Relaxed structures: Al6PAs2Sb3

In Al6PAs2Sb3, one Sb atom in 12 (site 3 of 3) was replaced by Si or Se. All runs used one cell of 48 atoms, in which the atoms and the lattice relaxed.

Al6PAs2Sb3 (P3m1), relaxed in r2SCAN (our DFT code):
{"group": "P3m1", "cell": {"a": 4.168, "c": 20.456}, "sites": [["Al", "1a", 0, 0, 0.4761], ["Al", "1a", 0, 0, 0.9401], ["Al", "1b", "1/3", "2/3", 0.1188], ["Al", "1b", "1/3", "2/3", 0.6334], ["Al", "1c", "2/3", "1/3", 0.2973], ["Al", "1c", "2/3", "1/3", 0.7827], ["As", "1a", 0, 0, 0.8198], ["As", "1b", "1/3", "2/3", 0.513], ["P", "1c", "2/3", "1/3", 0.6665], ["Sb", "1a", 0, 0, 0.346], ["Sb", "1b", "1/3", "2/3", 0.9889], ["Sb", "1c", "2/3", "1/3", 0.1674]]}

Al6PAs2Sb3 (P3m1), relaxed in PBE (VASP):
{"group": "P3m1", "cell": {"a": 4.204, "c": 20.624}, "sites": [["Al", "1a", 0, 0, 0.4763], ["Al", "1a", 0, 0, 0.9399], ["Al", "1b", "1/3", "2/3", 0.2974], ["Al", "1b", "1/3", "2/3", 0.7823], ["Al", "1c", "2/3", "1/3", 0.1187], ["Al", "1c", "2/3", "1/3", 0.6338], ["As", "1a", 0, 0, 0.8195], ["As", "1c", "2/3", "1/3", 0.5133], ["P", "1b", "1/3", "2/3", 0.6665], ["Sb", "1a", 0, 0, 0.3461], ["Sb", "1b", "1/3", "2/3", 0.1674], ["Sb", "1c", "2/3", "1/3", 0.9888]]}

Si substituting for Sb (site 3 of 3) in Al6PAs2Sb3 (P3m1), 1 in 12, spin-polarized, relaxed in r2SCAN (our DFT code):
{"group": "P3m1", "cell": {"a": 8.283, "c": 20.468}, "sites": [["Al", "1a", 0, 0, 0.2176], ["Al", "1a", 0, 0, 0.7128], ["Al", "1b", "1/3", "2/3", 0.0584], ["Al", "1b", "1/3", "2/3", 0.5243], ["Al", "1c", "2/3", "1/3", 0.3673], ["Al", "1c", "2/3", "1/3", 0.8805], ["Al", "3d", 0.0003, 0.5002, 0.2173], ["Al", "3d", 0.155, 0.31, 0.8784], ["Al", "3d", 0.1667, 0.3334, 0.3669], ["Al", "3d", 0.3319, 0.166, 0.0601], ["Al", "3d", 0.3325, 0.1662, 0.5249], ["Al", "3d", 0.5011, 0.0022, 0.7034], ["As", "1b", "1/3", "2/3", 0.1789], ["As", "1c", "2/3", "1/3", 0.4878], ["As", "3d", 0.1667, 0.3333, 0.4871], ["As", "3d", 0.3333, 0.1666, 0.18], ["P", "1a", 0, 0, 0.3335], ["P", "3d", 0.0001, 0.5, 0.3334], ["Sb", "1b", "1/3", "2/3", 0.6542], ["Sb", "1c", "2/3", "1/3", 0.0101], ["Sb", "3d", 0.0044, 0.5022, 0.8327], ["Sb", "3d", 0.1662, 0.3324, 0.0084], ["Sb", "3d", 0.3274, 0.1637, 0.6549], ["Si", "1a", 0, 0, 0.8319]]}

Si substituting for Sb (site 3 of 3) in Al6PAs2Sb3 (P3m1), 1 in 12, spin-polarized, relaxed in PBEsol (our DFT code):
{"group": "P3m1", "cell": {"a": 8.262, "c": 20.422}, "sites": [["Al", "1a", 0, 0, 0.2177], ["Al", "1a", 0, 0, 0.7129], ["Al", "1b", "1/3", "2/3", 0.0586], ["Al", "1b", "1/3", "2/3", 0.5243], ["Al", "1c", "2/3", "1/3", 0.367], ["Al", "1c", "2/3", "1/3", 0.8801], ["Al", "3d", 0.0003, 0.5002, 0.2175], ["Al", "3d", 0.1547, 0.3094, 0.8784], ["Al", "3d", 0.1667, 0.3334, 0.3666], ["Al", "3d", 0.3319, 0.166, 0.0602], ["Al", "3d", 0.3325, 0.1662, 0.5247], ["Al", "3d", 0.5012, 0.0025, 0.7036], ["As", "1b", "1/3", "2/3", 0.1792], ["As", "1c", "2/3", "1/3", 0.4878], ["As", "3d", 0.1667, 0.3334, 0.487], ["As", "3d", 0.3333, 0.1667, 0.1803], ["P", "1a", 0, 0, 0.3338], ["P", "3d", 0, 0.5, 0.3337], ["Sb", "1b", "1/3", "2/3", 0.6541], ["Sb", "1c", "2/3", "1/3", 0.0098], ["Sb", "3d", 0.0053, 0.5026, 0.8328], ["Sb", "3d", 0.1663, 0.3325, 0.0082], ["Sb", "3d", 0.3269, 0.1635, 0.6546], ["Si", "1a", 0, 0, 0.8319]]}

Si substituting for Sb (site 3 of 3) in Al6PAs2Sb3 (P3m1), 1 in 12, spin-polarized, relaxed in PBE (VASP):
{"group": "P3m1", "cell": {"a": 8.352, "c": 20.63}, "sites": [["Al", "1a", 0, 0, 0.2179], ["Al", "1a", 0, 0, 0.7133], ["Al", "1b", "1/3", "2/3", 0.0585], ["Al", "1b", "1/3", "2/3", 0.5243], ["Al", "1c", "2/3", "1/3", 0.367], ["Al", "1c", "2/3", "1/3", 0.8802], ["Al", "3d", 0.0003, 0.5002, 0.2177], ["Al", "3d", 0.1544, 0.3089, 0.8781], ["Al", "3d", 0.1667, 0.3334, 0.3665], ["Al", "3d", 0.3318, 0.1659, 0.0602], ["Al", "3d", 0.3323, 0.1662, 0.5248], ["Al", "3d", 0.5012, 0.0025, 0.7035], ["As", "1b", "1/3", "2/3", 0.1791], ["As", "1c", "2/3", "1/3", 0.4877], ["As", "3d", 0.1667, 0.3334, 0.4869], ["As", "3d", 0.3332, 0.1666, 0.1802], ["P", "1a", 0, 0, 0.3336], ["P", "3d", 0.0001, 0.5, 0.3334], ["Sb", "1b", "1/3", "2/3", 0.6543], ["Sb", "1c", "2/3", "1/3", 0.0101], ["Sb", "3d", 0.005, 0.5025, 0.8328], ["Sb", "3d", 0.1662, 0.3324, 0.0082], ["Sb", "3d", 0.3267, 0.1634, 0.655], ["Si", "1a", 0, 0, 0.8321]]}
